Relaxed structures: Ni3O4

In Ni3O4, a fraction x of the Ni atoms was replaced by Cu. Every composition used one cell of 14 atoms with 6 of these sites, and the atoms and the lattice relaxed.

Cu2NiO4 (Imma), relaxed in PBEsol (VASP):
{"group": "Imma", "cell": {"a": 5.571, "b": 5.644, "c": 8.636}, "sites": [["Cu", "4c", 0.25, 0.25, 0.25], ["Cu", "4e", 0, 0.25, 0.8575], ["Ni", "4b", 0, 0, 0.5], ["O", "8h", 0, 0.0223, 0.2809], ["O", "8i", 0.2268, 0.25, 0.5055]]}

Cu5NiO8 (R-3m), spin-polarized, relaxed in PBEsol (VASP):
{"group": "R-3m", "cell": {"a": 5.763, "c": 14.286}, "sites": [["Cu", "6c", 0, 0, 0.3698], ["Cu", "9d", 0, 0.5, 0.5], ["Ni", "3a", 0, 0, 0], ["O", "6c", 0, 0, 0.2355], ["O", "18h", 0.0318, 0.5159, 0.7472]]}
